BaEu4Y4 (I4/mmm)

BaEu4Y4 was modelled from BaSr4Ca4 (I4/mmm) by replacing Ca by Y, then replacing Sr by Eu.

We optimised the atoms and lattice with plane-wave PBEsol in our DFT code, keeping the symmetry. We then ran PBEsol+U+SOC (VASP; U = 6 eV on Eu f) on the result.

Computing times, on virtual CPUs of a shared AMD EPYC server
Method | k-points | One run
PBEsol (our DFT code) | 6×6×6 | 2 min on 1 CPU
PBEsol+U+SOC (VASP) | 6×6×6 | not given
One run is the wall time to compute the 9-atom cell from scratch, at fixed geometry with those k-points, plus any analysis of its bands, orbitals and charges, which differs between methods.

PBEsol: Without U the 4f levels lie too near the Fermi level. PBEsol+U+SOC: An open 4f shell can settle in one of several states; the spins' axis needn't be the easy one; the orbital moments and any gap depend on which of an open shell's states the run finds, which needn't be the lowest. Bulk BaEu4Y4 was computed with parallel spins. At its relaxed geometry under PBEsol, the lower of two antiparallel starts ends within 15 meV per magnetic atom, so the true order is left open.

The crystal is tetragonal (I4/mmm). Its primitive cell in JSON:
{"lattice_angstrom": [[-5.4867, 5.4867, 2.593], [5.4867, -5.4867, 2.593], [5.4867, 5.4867, -2.593]], "species": ["Y", "Y", "Y", "Y", "Eu", "Eu", "Eu", "Eu", "Ba"], "fractional": [[0.3285, 0.3285, 0.657], [0.6715, 0.6715, 0.343], [0.3285, 0.6715, 0.0], [0.6715, 0.3285, 0.0], [0.0, 0.3346, 0.3346], [0.0, 0.6654, 0.6654], [0.3346, 0.0, 0.3346], [0.6654, 0.0, 0.6654], [0.0, 0.0, 0.0]]}

Method | Formation energy (eV/atom) | Spin moment per atom (μB) | Volume per atom (Å³) | Bulk modulus (GPa)
PBEsol | 0.098 | 3.34 | 34.69 | 25
PBEsol+U+SOC | n/a | 3.35 | n/a | n/a

It has no band gap in PBEsol, and the states at the Fermi level are mainly Y d, Eu d and Eu f. The machine-learned potential PET-OMat-S disagrees on the volume per atom, giving 38.13 Å³. r2SCAN in the program VASP has no result, as it relaxes the parent to another structure. r2SCAN in our DFT code has no result, as it relaxes the parent to another structure.

At 0 K, PBEsol finds no imaginary vibration at the zone centre. In PBEsol it is unstable against its elements.